Computed properties of CdAl2 (Fm-3m)

CdAl2 was modelled from AuAl2 (Fm-3m) by replacing Au by Cd.

Our DFT code relaxed the cell in r2SCAN, with our DFT code's soft PAW datasets, plane waves to 500 eV, Gaussian smearing of 0.1 eV. A copy was also relaxed with the hybrid HSE06 (our DFT code), PBEsol (GPAW) and the hybrid HSE12+SOC (our DFT code).

Computing times, on virtual CPUs of a shared AMD EPYC server
Method | k-points | One run
r2SCAN (our DFT code) | 12×12×12 | 33 s on 1 CPU
r2SCAN (VASP) | 12×12×12 | not given
PBEsol (GPAW) | 12×12×12 | not given
LAK (VASP) | 12×12×12 | not given
HSE06 (our DFT code) | 10×10×10 | 53 s on 4 CPUs
HSE12+SOC (our DFT code) | 10×10×10 | 2.7 min on 16 CPUs
RPA@r2SCAN (VASP) | n/a | not given
One run is the wall time to compute the 3-atom cell from scratch, at fixed geometry with those k-points, plus any analysis of its bands, orbitals and charges, which differs between methods. The RPA's time for a cell covers about twenty starts of its program, on the primitive cell and several k-meshes, which count as one run.

A machine-learned potential finds that this structure, once disturbed, distorts and gains at least 25 meV per atom. The Fermi velocity is from interpolated bands, which at times puts it 10 to 20% too low. HSE06 tends to make a metal's bands too wide and its moments too large, so a GGA is often nearer to measurement. HSE12+SOC tends to make a metal's bands too wide and its moments too large, so a GGA is often nearer to measurement. HSE12 is a refit of the screened hybrid HSE06, with more exact exchange. The density of states is a broadened average over interpolated bands, and can be 20% or more from the value at the Fermi level itself.

The crystal is cubic (Fm-3m). Its primitive cell in POSCAR format:
CdAl2
1.0
0 3.1546 3.1546
3.1546 0 3.1546
3.1546 3.1546 0
Al Cd
2 1
Direct
0.25 0.25 0.25
0.75 0.75 0.75
0 0 0

Property | r2SCAN | HSE06 | PBEsol | HSE12+SOC
Formation energy (eV/atom) | 0.261 | 0.271 | 0.231 | n/a
Volume per atom (Å³) | 20.93 | 21.28 | 20.69 | 21.17
Bulk modulus (GPa) | n/a | 56 | 62 | 58
Density of states at E_F (states/eV per atom) | 0.29 | 0.29 | 0.32 | 0.27
Shear modulus (GPa) | n/a | 7 | 8 | 8
Highest phonon at Γ (cm⁻¹) | 213 | 209 | 213 | 212
Mean Fermi velocity (10⁵ m/s) | 11.2 | 12.2 | 10.7 | 12.5

It has no band gap in r2SCAN. It has none in HSE06 or HSE12+SOC either. Local-orbital vdW-DF in the program SIESTA disagrees on the volume per atom, giving 23.43 Å³.

At 0 K, r2SCAN finds no imaginary vibration at the zone centre, though local-orbital vdW-DF in the program SIESTA finds almost no stiffness against one strain. In r2SCAN it is unstable against its elements. The RPA's numerical error is about 5 meV per atom in a crystal with a clear gap and 15 in one without, or at times three times that, so it doesn't resolve smaller differences. In RPA@r2SCAN (VASP), at the r2SCAN geometry, this crystal's formation energy from the elements is 0.241 eV/atom.